Computed properties of Cr2OSe (P-4m2)

Cr2OSe was modelled from Cu2OSe (C2; itself made from CuO by substitution) by replacing Cu by Cr.

We optimised the atoms and lattice with plane-wave LDA in our DFT code, keeping the symmetry. We then ran r2SCAN (our DFT code) and PBE (VASP) on the result.

Computing times, on virtual CPUs of a shared Intel Xeon (Granite Rapids) server
Method | k-points | One run
LDA (our DFT code) | 13×13×7 | 2.7 min on 1 CPU
PBE (VASP) | 13×13×7 | not given
r2SCAN (our DFT code) | 13×13×7 | 1.9 min on 1 CPU
One run is the wall time to compute the 4-atom cell from scratch, at fixed geometry with those k-points, plus any analysis of its bands, orbitals and charges, which differs between methods.

The density of states is a broadened average over interpolated bands, and can be 20% or more from the value at the Fermi level itself. The Fermi velocity is from interpolated bands, which at times puts it 10 to 20% too low. Bulk Cr2OSe was computed with parallel spins. At its relaxed geometry under LDA, the lower of two antiparallel starts ends about 185 meV per magnetic atom lower, so the moment, gap and stability given are not the ground state's.

data_Cr2OSe
_symmetry_space_group_name_H-M 'P-4m2'
_symmetry_Int_Tables_number 115
_cell_length_a 3.206
_cell_length_b 3.206
_cell_length_c 5.719
_cell_angle_alpha 90
_cell_angle_beta 90
_cell_angle_gamma 90
loop_
_atom_site_label
_atom_site_fract_x
_atom_site_fract_y
_atom_site_fract_z
O1 0.5 0.5 0.5
Cr1 0.5 0 0.3188
Se1 0.5 0.5 0

Formation energy (eV/atom): LDA gives −0.527
Spin moment per atom (μB): LDA gives 1.41, r2SCAN gives 1.48, PBE gives 1.45
Volume per atom (Å³): LDA gives 14.70
Density of states at E_F (states/eV per atom): LDA gives 0.57, r2SCAN gives 0.11, PBE gives 0.32
Mean Fermi velocity (10⁵ m/s): LDA gives 1.8, PBE gives 2.1

It has no band gap in LDA, and the states at the Fermi level are mainly Cr d. The machine-learned potential PET-OMat-S has no result, as it relaxes the crystal to another structure.